Crystal record: Hf2Nb3N4 (P-3m1)

This crystal was modelled from Hf2Zr3N4 (P-3m1) by replacing Zr by Nb.

How was it computed?
We optimised the atoms and lattice with plane-wave r2SCAN in VASP, keeping the symmetry. For comparison we relaxed it with the machine-learned potential PET-OMat-S.

Computing times, on virtual CPUs of a shared Intel Xeon server
Method | k-points | One run
r2SCAN (VASP) | 11×11×2 | 3.4 min on 1 CPU
r2SCAN-L (VASP) | 11×11×2 | 3.3 min on 1 CPU
PET-OMat-S | n/a | under 1 s on 1 CPU
One run is the wall time to compute the 9-atom cell from scratch, at fixed geometry with those k-points, plus any analysis of its bands, orbitals and charges, which differs between methods.

A machine-learned potential finds that this structure, once disturbed, distorts and gains at least 15 meV per atom. The density of states is a broadened average over interpolated bands, and can be 20% or more from the value at the Fermi level itself.

Where are the atoms?
The crystal is trigonal (P-3m1). Its primitive cell in POSCAR format:
Hf2Nb3N4
1.0
-1.5652 2.711 0
-1.5652 -2.711 0
0 0 12.8112
N Nb Hf
4 3 2
Direct
0 0 0.3038
0 0 0.6962
0.3333 0.6667 0.8935
0.6667 0.3333 0.1065
0 0 0
0.3333 0.6667 0.5965
0.6667 0.3333 0.4035
0.3333 0.6667 0.2041
0.6667 0.3333 0.7959

What does the calculation predict?
Formation energy (eV/atom): r2SCAN gives −1.480, PET-OMat-S gives −1.298
Volume per atom (Å³): r2SCAN gives 12.08, PET-OMat-S gives 12.32
Density of states at E_F (states/eV per atom): r2SCAN gives 0.32

It has no band gap in r2SCAN, and the states at the Fermi level are mainly Nb d.

What is known of its stability?
At 0 K, PET-OMat-S finds it unstable against strain.